Computed properties of InGe2N (P63/mmc)

This crystal was modelled from InSn2N (P63/mmc; itself made from Ti2AlN by substitution) by replacing Sn by Ge.

We optimised the atoms and lattice with plane-wave PBE in VASP, keeping the symmetry. For comparison we relaxed it with the machine-learned potential MACE-MPA-0.

Computing times, on virtual CPUs of a shared server
Method | k-points | One run
PBE (VASP) | 13×13×2 | 3.2 min on 1 CPU
MACE-MPA-0 | n/a | under 1 s on 1 CPU
One run is the wall time to compute the 8-atom cell from scratch, at fixed geometry with those k-points, plus any analysis of its bands, orbitals and charges, which differs between methods.

A machine-learned potential finds that this structure, once disturbed, distorts and gains at least 270 meV per atom. The density of states is a broadened average over interpolated bands, and can be 20% or more from the value at the Fermi level itself. In a related crystal, the density of states at E_F still moved on a denser k-mesh.

Property | Method and value
Formation energy (eV/atom) | PBE gives 0.425, MACE-MPA-0 gives 0.372
Volume per atom (Å³) | PBE gives 17.55, MACE-MPA-0 gives 18.21
Density of states at E_F (states/eV per atom) | PBE gives 0.32

It has no band gap in PBE.

At 0 K, MACE-MPA-0 finds it unstable against strain. In PBE it is unstable against its elements.

data_InGe2N
_symmetry_space_group_name_H-M 'P63/mmc'
_symmetry_Int_Tables_number 194
_cell_length_a 3.12
_cell_length_b 3.12
_cell_length_c 16.658
_cell_angle_alpha 90
_cell_angle_beta 90
_cell_angle_gamma 120
loop_
_atom_site_label
_atom_site_fract_x
_atom_site_fract_y
_atom_site_fract_z
N1 0 0 0
In1 0.6667 0.3333 0.25
Ge1 0.3333 0.6667 0.0815